Trigonal Mg2FeClBr5 from first principles

The starting structure is that of MgBr2 (P-3m1), with 1/6 of the Br replaced by Cl and 1/3 of the Mg replaced by Fe in one ordered arrangement.

How was it computed?
The DFT code relaxed the cell in rVV10, with the DFT code's soft PAW datasets, plane waves to 420 eV, Gaussian smearing of 0.1 eV.

Computing times, on virtual CPUs of a shared Intel Xeon (Granite Rapids) server
Method | k-points | One run
rVV10 | 10×10×2 | 2.5 min on 2 CPUs
r2SCAN | 10×10×2 | 5.5 min on 1 CPU
HSE06 | 6×6×1 | 5.1 min on 2 CPUs
One run is the wall time to compute the 9-atom cell from scratch, at fixed geometry with those k-points, plus any analysis of its bands, orbitals and charges, which differs between methods.

The density of states is a broadened average over interpolated bands, and can be 20% or more from the value at the Fermi level itself. The formation energy's elemental references include the Br2 molecule. Bulk Mg2FeClBr5 was computed with parallel spins. At its relaxed geometry under rVV10, the lower of two antiparallel starts ends within 15 meV per magnetic atom, so the true order is left open. The geometry comes from the rVV10 functional, which tends to make lattice constants too large, by up to about 3%.

Where are the atoms?
The crystal is trigonal (P3m1). Its primitive cell in POSCAR format:
Mg2FeClBr5
1.0
1.8986 -3.2885 0
-3.7972 0 0
0 0 -18.3765
Mg Cl Fe Br
2 1 1 5
Direct
0 0 0.0004
0 0 0.6574
0.3333 0.6667 0.5854
0 0 0.338
0.3333 0.6667 0.9164
0.6667 0.3333 0.7417
0.6667 0.3333 0.4191
0.3333 0.6667 0.2569
0.6667 0.3333 0.0845

What does the calculation predict?
Property | rVV10
Formation energy (eV/atom) | −1.456
Spin moment per atom (μB) | 0.44
Volume per atom (Å³) | 25.50
Density of states at E_F (states/eV per atom) | 0.35

It has no band gap in rVV10, and the states at the Fermi level are mainly Fe d.